Relaxed structures: BP

One point defect at a time was put into BP: B vacancy; P-on-B antisite; B-on-P antisite. The perfect cell has 54 atoms. Its lattice was held, and the atoms relaxed.

A neutral B vacancy in BP (F-43m), 54-atom cell, spin-polarized, relaxed in PBE:
{"group": "F-43m", "cell": {"a": 13.645}, "sites": [["B", "16e", 0.1666, 0.1666, 0.6666], ["B", "16e", 0.1666, 0.1666, 0.3334], ["B", "24f", 0, 0, 0.3332], ["B", "48h", 0.0001, 0.1661, 0.8339], ["P", "4d", 0.25, 0.25, 0.75], ["P", "16e", 0.0832, 0.0832, 0.4168], ["P", "16e", 0.084, 0.084, 0.084], ["P", "24g", 0.0837, 0.25, 0.25], ["P", "48h", 0.0833, 0.0833, 0.7501]]}

A neutral P-on-B antisite in BP (F-43m), 54-atom cell, relaxed in PBE:
{"group": "F-43m", "cell": {"a": 13.645}, "sites": [["B", "16e", 0.1665, 0.1665, 0.3335], ["B", "16e", 0.1667, 0.1667, 0.6667], ["B", "24f", 0, 0, 0.3335], ["B", "48h", 0.001, 0.168, 0.832], ["P", "4a", 0, 0, 0], ["P", "4d", 0.25, 0.25, 0.75], ["P", "16e", 0.0833, 0.0833, 0.4167], ["P", "16e", 0.0925, 0.0925, 0.0925], ["P", "24g", 0.0837, 0.25, 0.25], ["P", "48h", 0.0833, 0.0833, 0.7497]]}

A neutral B-on-P antisite in BP (F-43m), 54-atom cell, relaxed in PBE:
{"group": "F-43m", "cell": {"a": 13.645}, "sites": [["B", "4a", 0, 0, 0], ["B", "4d", 0.25, 0.25, 0.75], ["B", "16e", 0.1667, 0.1667, 0.3333], ["B", "16e", 0.1723, 0.1723, 0.6723], ["B", "24f", 0, 0, 0.3329], ["B", "48h", 0.0004, 0.1666, 0.8334], ["P", "16e", 0.0833, 0.0833, 0.4167], ["P", "16e", 0.0833, 0.0833, 0.0833], ["P", "24g", 0.0831, 0.25, 0.25], ["P", "48h", 0.085, 0.085, 0.7497]]}
